Cu3Sn2Sb (P4/mmm)

Cu3Sn2Sb was derived from Cu3In2Sb (Cmmm; itself made from In by substitution) by replacing In by Sn.

VASP relaxed the cell in r2SCAN, with PBE PAW potentials (Cu, Sn_d, Sb), a 500 eV cutoff, Gaussian smearing of 0.1 eV. That geometry also served for the hybrid HSE06 (VASP). A copy was also relaxed with PBEsol (GPAW).

Computing times, on virtual CPUs of a shared AMD EPYC server
Method | k-points | One run
r2SCAN (VASP) | 12×12×3 | not given
r2SCAN (GPAW) | 12×12×3 | 2.4 min on 8 CPUs
PBEsol (GPAW) | 12×12×3 | 2.7 min on 2 CPUs
LAK (VASP) | 12×12×3 | not given
OFR2 (VASP) | 12×12×3 | not given
HSE06 (VASP) | 12×12×4 | not given
RPA@r2SCAN (VASP) | n/a | not given
One run is the wall time to compute the 6-atom cell from scratch, at fixed geometry with those k-points, plus any analysis of its bands, orbitals and charges, which differs between methods. HSE06 (VASP) takes its exact exchange from every second k-point along each axis. The RPA's time for a cell covers about twenty starts of its program, on the primitive cell and several k-meshes, which count as one run.

A machine-learned potential finds that this structure, once disturbed, distorts and gains at least 144 meV per atom. HSE06 tends to make a metal's bands too wide and its moments too large, so a GGA is often nearer to measurement. The density of states is a broadened average over interpolated bands, and can be 20% or more from the value at the Fermi level itself.

data_Cu3Sn2Sb
_symmetry_space_group_name_H-M 'P4/mmm'
_symmetry_Int_Tables_number 123
_cell_length_a 3.143
_cell_length_b 3.143
_cell_length_c 11.313
_cell_angle_alpha 90
_cell_angle_beta 90
_cell_angle_gamma 90
loop_
_atom_site_label
_atom_site_fract_x
_atom_site_fract_y
_atom_site_fract_z
Cu1 0.5 0.5 0.3314
Cu2 0.5 0.5 0
Sn1 0 0 0.1646
Sb1 0 0 0.5

Property | Method and value
Formation energy (eV/atom) | r2SCAN gives 0.336, PBEsol gives 0.213
Volume per atom (Å³) | r2SCAN gives 18.63, PBEsol gives 18.17
Density of states at E_F (states/eV per atom) | r2SCAN gives 0.39, HSE06 gives 0.32, PBEsol gives 0.40

It has no band gap in r2SCAN. It has none in HSE06 either. With 16×16×5 k-points in place of 12×12×3, r2SCAN gives a density of states at E_F of 0.35 states/eV per atom.

At 0 K, the machine-learned potential PET-OMAD-S finds it unstable, with imaginary vibration at the zone centre (down to 30i cm⁻¹). In r2SCAN it is unstable against its elements. The RPA's numerical error is about 5 meV per atom in a crystal with a clear gap and 15 in one without, or at times three times that, so it doesn't resolve smaller differences. In RPA@r2SCAN (VASP), at the r2SCAN geometry, this crystal's formation energy from the elements is 0.223 eV/atom.